Orthorhombic BaSc2Zn2 from first principles

BaSc2Zn2 was built from SrCa2Zn2 (Cmmm) by replacing Sr by Ba, then replacing Ca by Sc.

Method
We optimised the atoms and lattice with plane-wave r2SCAN, keeping the symmetry. For comparison we relaxed it with the hybrid HSE06, PBEsol and the machine-learned potential PET-OMat-S.

Computing times, on virtual CPUs of a shared AMD EPYC server
Method | k-points | One run
r2SCAN | 9×9×9 | 76 s on 1 CPU
PBEsol | 9×9×9 | 41 s on 1 CPU
r2SCAN+SOC | 9×9×9 | 77 s on 4 CPUs
HSE06 | 7×7×7 | 45 s on 4 CPUs
HSE12s | 7×7×7 | 45 s on 4 CPUs
PET-OMat-S | n/a | under 1 s on 1 CPU
One run is the wall time to compute the 5-atom cell from scratch, at fixed geometry with those k-points, plus any analysis of its bands, orbitals and charges, which differs between methods.

HSE06 tends to make a metal's bands too wide and its moments too large, so a GGA is often nearer to measurement. The density of states is a broadened average over interpolated bands, and can be 20% or more from the value at the Fermi level itself.

Structure
The crystal is orthorhombic (Cmmm). Its primitive cell in POSCAR format:
BaSc2Zn2
1.0
2.0974 -8.7784 0
2.0974 8.7784 0
0 0 3.6748
Sc Zn Ba
2 2 1
Direct
0.6718 0.3282 0.5
0.3282 0.6718 0.5
0.798 0.202 0
0.202 0.798 0
0 0 0

Properties
Formation energy (eV/atom): r2SCAN gives −0.115, HSE06 gives −0.073, PBEsol gives −0.085, PET-OMat-S gives −0.080
Volume per atom (Å³): r2SCAN gives 27.06, HSE06 gives 27.62, PBEsol gives 25.66, PET-OMat-S gives 27.03
Bulk modulus (GPa): PBEsol gives 33, PET-OMat-S gives 25
Density of states at E_F (states/eV per atom): r2SCAN gives 1.18, HSE06 gives 0.91, PBEsol gives 1.43
Shear modulus (GPa): PBEsol gives 14, PET-OMat-S gives 13
Debye temperature from elasticity (K): PBEsol gives 194, PET-OMat-S gives 188
Highest phonon at Γ (cm⁻¹): r2SCAN gives 224, HSE06 gives 218, PBEsol gives 227, PET-OMat-S gives 210

It has no band gap in r2SCAN. It has none in HSE06 or HSE12s either.

Stability
At 0 K, r2SCAN finds it unstable, with imaginary vibration at the zone centre (down to 42i cm⁻¹).